Computed properties of HfTi3C2N2 (Pmmm)

The starting structure is that of TiN (Fm-3m), with 1/2 of the N replaced by C and 1/4 of the Ti replaced by Hf in one ordered arrangement.

Method
Structure relaxed by r2SCAN in the program VASP. Relaxed separately: PBEsol (VASP) and the machine-learned potential MACE-MPA-0.

Computing times, on virtual CPUs of a shared Intel Xeon server
Method | k-points | One run
r2SCAN (VASP) | 12×8×6 | not given
r2SCAN (GPAW) | 12×8×6 | 6.2 min on 8 CPUs
PBEsol (VASP) | 12×8×6 | not given
MS2 (VASP) | 12×8×6 | not given
MACE-MPA-0 | n/a | 4.4 s on 1 CPU
One run is the wall time to compute the 8-atom cell from scratch, at fixed geometry with those k-points, plus any analysis of its bands, orbitals and charges, which differs between methods.

The formation energy's elemental references include diamond-cubic C. The density of states is a broadened average over interpolated bands, and can be 20% or more from the value at the Fermi level itself.

Structure
The crystal is orthorhombic, Pmmm (No. 47), with a = 3.099 Å, b = 4.342 Å, c = 6.213 Å. Its sites are C 2s (1/2, 0, 0.259); N 1e (0, 1/2, 0), 1g (0, 1/2, 1/2); Ti 2t (1/2, 1/2, 0.262), 1c (0, 0, 1/2); Hf 1a (0, 0, 0).

Properties
Formation energy (eV/atom): r2SCAN gives −1.537, PBEsol gives −1.450, MACE-MPA-0 gives −1.365
Volume per atom (Å³): r2SCAN gives 10.45, PBEsol gives 10.22, MACE-MPA-0 gives 10.46
Bulk modulus (GPa): MACE-MPA-0 gives 280
Density of states at E_F (states/eV per atom): r2SCAN gives 0.28, PBEsol gives 0.28
Highest phonon at Γ (cm⁻¹): PBEsol gives 719, MACE-MPA-0 gives 717

It has no band gap in r2SCAN, and the states at the Fermi level are mainly Ti d.

Stability
At 0 K, PBEsol finds no imaginary vibration at the zone centre.